Crystal record: KTlTe (Pnma)

KTlTe was modelled from AgTlTe (Pnma) by replacing Ag by K.

Method
Structure relaxed by PBEsol in a DFT program. Also run on that structure: the hybrid HSE06. Relaxed separately: the machine-learned potential PET-MAD-S 1.6.

Computing times, on virtual CPUs of a shared Intel Xeon (Granite Rapids) server
Method | k-points | One run
PBEsol | 4×6×4 | 4.3 min on 1 CPU
HSE06 | 2×4×2 | 8.2 min on 4 CPUs
PET-MAD-S 1.6 | n/a | under 1 s on 1 CPU
One run is the wall time to compute the 12-atom cell from scratch, at fixed geometry with those k-points, plus any analysis of its bands, orbitals and charges, which differs between methods.

An atom moved by 0.9 Å as the cell relaxed, so its bonds may not be those that it was built with. The cell's proportions changed by 60% as it relaxed. Spin-orbit coupling is left out of the properties listed below, though the crystal holds Te and Tl.

Structure
The crystal is orthorhombic (Pnma). Its primitive cell in fractional coordinates:
a, b, c = 7.383, 5.428, 10.736 Å; α, β, γ = 90°, 90°, 90°
K 0.1738 0.25 0.5996
K 0.8262 0.75 0.4004
K 0.3262 0.75 0.0996
K 0.6738 0.25 0.9004
Te 0.2953 0.75 0.4169
Te 0.7953 0.75 0.0831
Te 0.7047 0.25 0.5831
Te 0.2047 0.25 0.9169
Tl 0.9997 0.25 0.1778
Tl 0.5003 0.75 0.6778
Tl 0.4997 0.25 0.3222
Tl 0.0003 0.75 0.8222

Properties
Property | PBEsol | HSE06 | PET-MAD-S 1.6
Band gap (eV) | 0.82 | 1.34 | n/a
Formation energy (eV/atom) | −0.615 | n/a | −0.846
Volume per atom (Å³) | 35.86 | n/a | 37.93
Bulk modulus (GPa) | n/a | n/a | 9
Highest TO phonon at Γ (cm⁻¹) | 130 | n/a | 132

In PBEsol the gap is indirect; the valence edge is mainly Te p; the conduction edge is mainly Tl p.

Stability
At 0 K, PBEsol finds no imaginary vibration at the zone centre.